Computed properties of Pb3HgSe2Te2 (Amm2)

Pb3HgSe2Te2 was derived from Cd3HgSe2Te2 (Amm2; itself made from CdTe by substitution) by replacing Cd by Pb.

How was it computed?
HSE06: hybrid DFT (VASP), gave the structure
r2SCAN: meta-GGA DFT (VASP), relaxed for itself
PET-OMat-S: machine-learned potential, relaxed for itself

Computing times, on virtual CPUs of a shared AMD EPYC server
Method | k-points | One run
HSE06 (VASP) | 3×2×2 | 4.7 min on 4 CPUs
r2SCAN (VASP) | 6×4×4 | 4.4 min on 4 CPUs
mBJ (VASP) | 6×4×4 | 4.6 min on 1 CPU
sX-LDA (VASP) | 3×2×2 | 7.4 min on 4 CPUs
PET-OMat-S | n/a | 1.4 s on 1 CPU
One run is the wall time to compute the 8-atom cell from scratch, at fixed geometry with those k-points, plus any analysis of its bands, orbitals and charges, which differs between methods. Semilocal runs correct the energies, forces and stresses of HSE06 (VASP) for a coarse k-mesh, and a single run's time leaves them out.

The cell's proportions changed by 79% as it relaxed. Spin-orbit coupling is left out of the properties listed below, though the crystal holds Hg, Pb and Te. Optical values are for the mean permittivity over polarisations, from direct transitions, broadened by 0.1 eV or more, and lack excitons, local fields and phonons. They have a k-mesh of their own (10×6×6), which can leave them a few per cent off. For HSE06 they come from its own bands, often on a coarser mesh. The onset of absorption is not the band gap. In tests on known crystals, it was typically 23% too low in PBEsol and 8% too low in r2SCAN, but 9% too high with the hybrid HSE06. The HSE06 k-mesh is coarse, which can put its gap about 0.1 eV off.

Where are the atoms?
The crystal is orthorhombic, Amm2 (No. 38), with a = 4.467 Å, b = 11.954 Å, c = 9.661 Å. Its sites are Se 2b (1/2, 0, 0.635), 2b (1/2, 0, 0.193); Pb 4e (1/2, 0.2589, 0.187), 2a (0, 0, 0.445); Te 4d (0, 0.2771, 0.414); Hg 2a (0, 0, 0.025). Hg has 2 Se at 2.76 and 2 Te at 2.87 Å.

What does the calculation predict?
Property | HSE06 | r2SCAN | PET-OMat-S
Band gap (eV) | 0.71 | 0.47 | n/a
Formation energy (eV/atom) | −0.425 | −0.453 | −0.372
Volume per atom (Å³) | 32.24 | 32.31 | 33.28
Onset of strong absorption (10 per μm), in eV | 1.78 | 1.44 | n/a
Reflectance at 589 nm (%) | 47.4 | 50.8 | n/a
Refractive index at 589 nm | 5.09 | 4.85 | n/a

PBEsol in the program VASP disagrees on the band gap, giving 0.08 eV. LDA in the program GPAW disagrees on the band gap, giving 0.14 eV.

What is known of its stability?
At 0 K, PET-OMat-S finds no imaginary vibration in a supercell of 64 atoms.